Relaxed structures: NbAl3

In NbAl3, one Nb atom in 9 was replaced by Ca, Co or Pt. All runs used one cell of 36 atoms, in which the atoms and the lattice relaxed.

Ca substituting for Nb in NbAl3 (I4/mmm), 1 in 9, relaxed in r2SCAN (VASP):
{"group": "I4/mmm", "cell": {"a": 11.57, "c": 8.654}, "sites": [["Al", "2b", 0, 0, 0.5], ["Al", "4d", 0, 0.5, 0.25], ["Al", "8h", 0.171, 0.171, 0], ["Al", "8j", 0, 0.3333, 0.5], ["Al", "16k", 0.1667, 0.3333, 0.25], ["Al", "16n", 0, 0.1699, 0.2548], ["Ca", "2a", 0, 0, 0], ["Nb", "8h", 0.1661, 0.1661, 0.5], ["Nb", "8i", 0, 0.3331, 0]]}

Ca substituting for Nb in NbAl3 (I4/mmm), 1 in 9, relaxed in PBEsol (VASP):
{"group": "I4/mmm", "cell": {"a": 11.546, "c": 8.646}, "sites": [["Al", "2b", 0, 0, 0.5], ["Al", "4d", 0, 0.5, 0.25], ["Al", "8h", 0.1706, 0.1706, 0], ["Al", "8j", 0, 0.3333, 0.5], ["Al", "16k", 0.1667, 0.3333, 0.25], ["Al", "16n", 0, 0.1697, 0.2545], ["Ca", "2a", 0, 0, 0], ["Nb", "8h", 0.1661, 0.1661, 0.5], ["Nb", "8i", 0, 0.3332, 0]]}

Co substituting for Nb in NbAl3 (I4/mmm), 1 in 9, relaxed in r2SCAN (VASP):
{"group": "I4/mmm", "cell": {"a": 11.477, "c": 8.48}, "sites": [["Al", "2b", 0, 0, 0.5], ["Al", "4d", 0, 0.5, 0.25], ["Al", "8h", 0.1605, 0.1605, 0], ["Al", "8j", 0, 0.3329, 0.5], ["Al", "16k", 0.1666, 0.3334, 0.25], ["Al", "16n", 0, 0.1666, 0.2472], ["Co", "2a", 0, 0, 0], ["Nb", "8h", 0.1658, 0.1658, 0.5], ["Nb", "8i", 0, 0.3355, 0]]}

Co substituting for Nb in NbAl3 (I4/mmm), 1 in 9, relaxed in PBEsol (VASP):
{"group": "I4/mmm", "cell": {"a": 11.46, "c": 8.48}, "sites": [["Al", "2b", 0, 0, 0.5], ["Al", "4d", 0, 0.5, 0.25], ["Al", "8h", 0.1604, 0.1604, 0], ["Al", "8j", 0, 0.3329, 0.5], ["Al", "16k", 0.1666, 0.3334, 0.25], ["Al", "16n", 0, 0.1667, 0.2474], ["Co", "2a", 0, 0, 0], ["Nb", "8h", 0.1658, 0.1658, 0.5], ["Nb", "8i", 0, 0.3357, 0]]}

Pt substituting for Nb in NbAl3 (I4/mmm), 1 in 9, relaxed in r2SCAN (VASP):
{"group": "I4/mmm", "cell": {"a": 11.547, "c": 8.461}, "sites": [["Al", "2b", 0, 0, 0.5], ["Al", "4d", 0, 0.5, 0.25], ["Al", "8h", 0.1643, 0.1643, 0], ["Al", "8j", 0, 0.333, 0.5], ["Al", "16k", 0.1665, 0.3335, 0.25], ["Al", "16n", 0, 0.1687, 0.2475], ["Nb", "8h", 0.1644, 0.1644, 0.5], ["Nb", "8i", 0, 0.337, 0], ["Pt", "2a", 0, 0, 0]]}

Pt substituting for Nb in NbAl3 (I4/mmm), 1 in 9, relaxed in PBEsol (VASP):
{"group": "I4/mmm", "cell": {"a": 11.531, "c": 8.459}, "sites": [["Al", "2b", 0, 0, 0.5], ["Al", "4d", 0, 0.5, 0.25], ["Al", "8h", 0.1642, 0.1642, 0], ["Al", "8j", 0, 0.3329, 0.5], ["Al", "16k", 0.1665, 0.3335, 0.25], ["Al", "16n", 0, 0.1688, 0.2476], ["Nb", "8h", 0.1644, 0.1644, 0.5], ["Nb", "8i", 0, 0.3371, 0], ["Pt", "2a", 0, 0, 0]]}
